Crystal record: Na2ZnSnO4 (C2221)

Na2ZnSnO4 was derived from Na2ZnGeO4 (C2221; itself made from LiAlO2 by substitution) by replacing Ge by Sn.

Method
The geometry is from PBEsol (VASP, 520 eV cutoff) under symmetry constraints. Single-point runs followed with the hybrid HSE06@PBE (GPAW). Values from the machine-learned potential MACE-MPA-0+D3(BJ) follow a separate relaxation.

Computing times, on virtual CPUs of a shared server
Method | k-points | One run
PBEsol (VASP) | 5×5×4 | not given
r2SCAN (VASP) | 5×5×4 | not given
HSE06@PBE (GPAW) | 3×3×2 | 5.8 min on 6 CPUs
MACE-MPA-0+D3(BJ) | n/a | under 1 s on 1 CPU
One run is the wall time to compute the 16-atom cell from scratch, at fixed geometry with those k-points, plus any analysis of its bands, orbitals and charges, which differs between methods.

Structure
Orthorhombic, C2221 (No. 20), with a = 7.980 Å, b = 8.058 Å, c = 7.454 Å
O 8c (0.311, 0.028, 0.225), 8c (0.030, 0.814, 0.029)
Na 4b (0, 0.294, 1/4), 4a (0.811, 0, 0)
Zn 4a (0.191, 0, 0)
Sn 4b (0, 0.685, 1/4)

Na has 4 O at 2.27 to 2.42 Å; Zn has 4 O at 1.94 to 1.99 Å; Sn has 4 O at 1.96 to 1.98 Å.

Properties
Property | Method and value
Band gap (eV) | PBEsol gives 1.70, HSE06@PBE gives 3.41
Formation energy (eV/atom) | PBEsol gives −1.606, MACE-MPA-0+D3(BJ) gives −1.749
Volume per atom (Å³) | PBEsol gives 14.98, MACE-MPA-0+D3(BJ) gives 15.02
Bulk modulus (GPa) | MACE-MPA-0+D3(BJ) gives 53
Harmonic-mean electron mass (m_e) | PBEsol gives 0.322
Harmonic-mean hole mass (m_e) | PBEsol gives 1.26

In PBEsol the gap is direct; the valence edge is mainly O p; the conduction edge is mainly O s, O p and Sn s. Local-orbital revPBE+D3(BJ) in the program CP2K has no result, as its relaxation didn't settle in 14 steps. Local-orbital PBE+D3 in the program SIESTA has no result, as its relaxation didn't settle in 14 steps.

Stability
At 0 K, MACE-MPA-0+D3(BJ) finds no imaginary vibration in a supercell of 64 atoms.